Computed properties of La4CuAg5 (Amm2)

This crystal was built from La2Au3 (Cmcm) by replacing 83.3% of the Au by Ag in an ordered pattern, then replacing Au by Cu.

Structure relaxed by r2SCAN in a DFT program. Relaxed separately: PBEsol and the machine-learned potential PET-MAD-S 1.6.

Computing times, on virtual CPUs of a shared AMD EPYC server
Method | k-points | One run
r2SCAN | 8×7×8 | 2.5 min on 2 CPUs
PBEsol | 8×7×8 | 3.2 min on 1 CPU
PET-MAD-S 1.6 | n/a | under 1 s on 1 CPU
One run is the wall time to compute the 10-atom cell from scratch, at fixed geometry with those k-points, plus any analysis of its bands, orbitals and charges, which differs between methods.

The density of states is a broadened average over interpolated bands, and can be 20% or more from the value at the Fermi level itself.

data_La4CuAg5
_symmetry_space_group_name_H-M 'Amm2'
_symmetry_Int_Tables_number 38
_cell_length_a 4.741
_cell_length_b 3.824
_cell_length_c 28.373
_cell_angle_alpha 90
_cell_angle_beta 90
_cell_angle_gamma 90
loop_
_atom_site_label
_atom_site_fract_x
_atom_site_fract_y
_atom_site_fract_z
La1 0 0 0.9311
La2 0.5 0 0.0664
La3 0 0 0.2053
La4 0.5 0 0.7962
Ag1 0 0 0.6161
Ag2 0.5 0 0.3864
Ag3 0 0 0.5196
Cu1 0.5 0 0.4782
Ag4 0 0 0.3298
Ag5 0.5 0 0.6709

Formation energy (eV/atom): r2SCAN gives −0.249, PBEsol gives −0.222, PET-MAD-S 1.6 gives −0.256
Volume per atom (Å³): r2SCAN gives 25.72, PBEsol gives 24.39, PET-MAD-S 1.6 gives 25.57
Bulk modulus (GPa): r2SCAN gives 52, PBEsol gives 56, PET-MAD-S 1.6 gives 56
Density of states at E_F (states/eV per atom): r2SCAN gives 0.83, PBEsol gives 0.84
Shear modulus (GPa): r2SCAN gives 13, PBEsol gives 17, PET-MAD-S 1.6 gives 15

It has no band gap in r2SCAN.

At 0 K, PBEsol finds no imaginary vibration at the zone centre, though PET-MAD-S 1.6 finds a vibration that is very soft or unstable.